Relaxed structures: BaMg2InGa

In BaMg2InGa, a fraction x of the Ba atoms was replaced by Sr. Every composition used one cell of 10 atoms with 2 of these sites, and the atoms and the lattice relaxed.

BaMg2InGa (Fmm2), relaxed in r2SCAN (our DFT code):
{"group": "Fmm2", "cell": {"a": 6.78, "b": 6.809, "c": 12.056}, "sites": [["Ba", "4a", 0, 0, 0.9999], ["Ga", "4a", 0, 0, 0.614], ["In", "4a", 0, 0, 0.3869], ["Mg", "8b", 0.25, 0.25, 0.2394]]}

BaMg2InGa (Fmm2), relaxed in PBEsol (our DFT code):
{"group": "Fmm2", "cell": {"a": 6.705, "b": 6.734, "c": 11.96}, "sites": [["Ba", "4a", 0, 0, 0.0002], ["Ga", "4a", 0, 0, 0.613], ["In", "4a", 0, 0, 0.3874], ["Mg", "8b", 0.25, 0.25, 0.2395]]}

BaMg2InGa (Fmm2), relaxed in LDA (VASP):
{"group": "Fmm2", "cell": {"a": 6.625, "b": 6.657, "c": 11.772}, "sites": [["Ba", "4a", 0, 0, 0.0002], ["Ga", "4a", 0, 0, 0.6133], ["In", "4a", 0, 0, 0.387], ["Mg", "8b", 0.25, 0.25, 0.2395]]}

BaMg2InGa (Fmm2), relaxed in MS0 (VASP):
{"group": "Fmm2", "cell": {"a": 6.764, "b": 6.794, "c": 12.089}, "sites": [["Ba", "4a", 0, 0, 0.999], ["Ga", "4a", 0, 0, 0.3878], ["In", "4a", 0, 0, 0.613], ["Mg", "8b", 0.25, 0.25, 0.2603]]}

BaMg2InGa (Fmm2), relaxed in r2SCAN+SOC (our DFT code):
{"group": "Fmm2", "cell": {"a": 6.78, "b": 6.808, "c": 12.046}, "sites": [["Ba", "4a", 0, 0, 0.9999], ["Ga", "4a", 0, 0, 0.6141], ["In", "4a", 0, 0, 0.3867], ["Mg", "8b", 0.25, 0.25, 0.2394]]}

BaMg2InGa (Fmm2), relaxed in HISS (our DFT code):
{"group": "Fmm2", "cell": {"a": 6.787, "b": 6.819, "c": 12.079}, "sites": [["Ba", "4a", 0, 0, 0.0006], ["Ga", "4a", 0, 0, 0.613], ["In", "4a", 0, 0, 0.3881], ["Mg", "8b", 0.25, 0.25, 0.239]]}

BaMg2InGa (Fmm2), relaxed in HSE06 (our DFT code):
{"group": "Fmm2", "cell": {"a": 6.791, "b": 6.825, "c": 12.106}, "sites": [["Ba", "4a", 0, 0, 0.0004], ["Ga", "4a", 0, 0, 0.6134], ["In", "4a", 0, 0, 0.3873], ["Mg", "8b", 0.25, 0.25, 0.2392]]}

BaSrMg4In2Ga2 (Amm2), relaxed in PBEsol (our DFT code):
{"group": "Amm2", "cell": {"a": 6.606, "b": 6.585, "c": 12.061}, "sites": [["Ba", "2b", 0.5, 0, 0.5015], ["Ga", "2a", 0, 0, 0.6113], ["Ga", "2b", 0.5, 0, 0.1111], ["In", "2a", 0, 0, 0.3895], ["In", "2b", 0.5, 0, 0.8888], ["Mg", "8f", 0.2481, 0.2497, 0.2391], ["Sr", "2a", 0, 0, 0.0009]]}

BaSrMg4In2Ga2 (Amm2), relaxed in LDA (VASP):
{"group": "Amm2", "cell": {"a": 6.529, "b": 6.503, "c": 11.872}, "sites": [["Ba", "2b", 0.5, 0, 0.5015], ["Ga", "2a", 0, 0, 0.6115], ["Ga", "2b", 0.5, 0, 0.1115], ["In", "2a", 0, 0, 0.3892], ["In", "2b", 0.5, 0, 0.8885], ["Mg", "8f", 0.2478, 0.2497, 0.2391], ["Sr", "2a", 0, 0, 0.0008]]}

BaSrMg4In2Ga2 (Amm2), relaxed in MS0 (VASP):
{"group": "Amm2", "cell": {"a": 6.657, "b": 6.654, "c": 12.123}, "sites": [["Ba", "2b", 0.5, 0, 0.4982], ["Ga", "2a", 0, 0, 0.3891], ["Ga", "2b", 0.5, 0, 0.8888], ["In", "2a", 0, 0, 0.6112], ["In", "2b", 0.5, 0, 0.1112], ["Mg", "8f", 0.248, 0.2499, 0.2608], ["Sr", "2a", 0, 0, 0.9989]]}

BaSrMg4In2Ga2 (Amm2), relaxed in r2SCAN+SOC (our DFT code):
{"group": "Amm2", "cell": {"a": 6.679, "b": 6.654, "c": 12.115}, "sites": [["Ba", "2b", 0.5, 0, 0.4989], ["Ga", "2a", 0, 0, 0.3878], ["Ga", "2b", 0.5, 0, 0.8877], ["In", "2a", 0, 0, 0.6109], ["In", "2b", 0.5, 0, 0.1118], ["Mg", "8f", 0.2474, 0.2497, 0.7611], ["Sr", "2a", 0, 0, 0.9995]]}

BaSrMg4In2Ga2 (Amm2), relaxed in HISS (our DFT code):
{"group": "Amm2", "cell": {"a": 6.686, "b": 6.664, "c": 12.177}, "sites": [["Ba", "2b", 0.5, 0, 0.502], ["Ga", "2a", 0, 0, 0.6111], ["Ga", "2b", 0.5, 0, 0.1112], ["In", "2a", 0, 0, 0.3901], ["In", "2b", 0.5, 0, 0.8897], ["Mg", "8f", 0.2476, 0.2498, 0.2384], ["Sr", "2a", 0, 0, 0.0016]]}

BaSrMg4In2Ga2 (Amm2), relaxed in HSE06 (our DFT code):
{"group": "Amm2", "cell": {"a": 6.692, "b": 6.669, "c": 12.196}, "sites": [["Ba", "2b", 0.5, 0, 0.5018], ["Ga", "2a", 0, 0, 0.6115], ["Ga", "2b", 0.5, 0, 0.1116], ["In", "2a", 0, 0, 0.3895], ["In", "2b", 0.5, 0, 0.8888], ["Mg", "8f", 0.2476, 0.2497, 0.2387], ["Sr", "2a", 0, 0, 0.0013]]}

SrMg2InGa (Fmm2), relaxed in r2SCAN (our DFT code):
{"group": "Fmm2", "cell": {"a": 6.499, "b": 6.522, "c": 12.28}, "sites": [["Ga", "4a", 0, 0, 0.6092], ["In", "4a", 0, 0, 0.3909], ["Mg", "8b", 0.25, 0.25, 0.2386], ["Sr", "4a", 0, 0, 0.0025]]}

SrMg2InGa (Fmm2), relaxed in PBEsol (our DFT code):
{"group": "Fmm2", "cell": {"a": 6.432, "b": 6.451, "c": 12.258}, "sites": [["Ga", "4a", 0, 0, 0.608], ["In", "4a", 0, 0, 0.3912], ["Mg", "8b", 0.25, 0.25, 0.2388], ["Sr", "4a", 0, 0, 0.0028]]}

SrMg2InGa (Fmm2), relaxed in LDA (VASP):
{"group": "Fmm2", "cell": {"a": 6.356, "b": 6.377, "c": 12.043}, "sites": [["Ga", "4a", 0, 0, 0.6085], ["In", "4a", 0, 0, 0.3909], ["Mg", "8b", 0.25, 0.25, 0.2388], ["Sr", "4a", 0, 0, 0.0027]]}

SrMg2InGa (Fmm2), relaxed in r2SCAN+SOC (our DFT code):
{"group": "Fmm2", "cell": {"a": 6.504, "b": 6.521, "c": 12.262}, "sites": [["Ga", "4a", 0, 0, 0.6092], ["In", "4a", 0, 0, 0.3908], ["Mg", "8b", 0.25, 0.25, 0.2386], ["Sr", "4a", 0, 0, 0.0024]]}

SrMg2InGa (Fmm2), relaxed in HSE06 (our DFT code):
{"group": "Fmm2", "cell": {"a": 6.5, "b": 6.52, "c": 12.425}, "sites": [["Ga", "4a", 0, 0, 0.6079], ["In", "4a", 0, 0, 0.3913], ["Mg", "8b", 0.25, 0.25, 0.2386], ["Sr", "4a", 0, 0, 0.0032]]}
